Computed properties of ZrPdSi3 (P2/m)

This crystal was built from HfNiSi3 (P2/m) by replacing Hf by Zr, then replacing Ni by Pd.

We optimised the atoms and lattice with plane-wave r2SCAN, keeping the symmetry. For comparison we relaxed it with the hybrid HSE06 and PBEsol.

Computing times, on virtual CPUs of a shared AMD EPYC server
Method | k-points | One run
r2SCAN | 9×9×9 | 2.5 min on 1 CPU
PBEsol | 9×9×9 | 80 s on 1 CPU
r2SCAN+rVV10 | 9×9×9 | 81 s on 1 CPU
HSE03 | 9×9×9 | 53 s on 16 CPUs
HSE06 | 9×9×9 | 69 s on 16 CPUs
One run is the wall time to compute the 10-atom cell from scratch, at fixed geometry with those k-points, plus any analysis of its bands, orbitals and charges, which differs between methods.

HSE06 tends to make a metal's bands too wide and its moments too large, so a GGA is often nearer to measurement. The density of states is a broadened average over interpolated bands, and can be 20% or more from the value at the Fermi level itself.

Formation energy (eV/atom): r2SCAN gives −0.532, HSE06 gives −0.600, PBEsol gives −0.605
Volume per atom (Å³): r2SCAN gives 16.53, HSE06 gives 16.35, PBEsol gives 16.24
Bulk modulus (GPa): PBEsol gives 146
Density of states at E_F (states/eV per atom): r2SCAN gives 0.23, HSE06 gives 0.19, PBEsol gives 0.24
Shear modulus (GPa): PBEsol gives 67
Debye temperature from elasticity (K): PBEsol gives 449

It has no band gap in r2SCAN, and the states at the Fermi level are mainly Zr d and Si p. It has none in HSE03 or HSE06 either.

At 0 K, PBEsol finds no imaginary vibration at the zone centre.

data_ZrPdSi3
_symmetry_space_group_name_H-M 'P2/m'
_symmetry_Int_Tables_number 10
_cell_length_a 4.104
_cell_length_b 3.806
_cell_length_c 10.742
_cell_angle_alpha 90
_cell_angle_beta 99.95
_cell_angle_gamma 90
loop_
_atom_site_label
_atom_site_fract_x
_atom_site_fract_y
_atom_site_fract_z
Si1 0.4523 0 0.1042
Si2 0.0738 0.5 0.1113
Si3 0.2749 0.5 0.5536
Pd1 0.6462 0.5 0.2283
Zr1 0.188 0 0.3576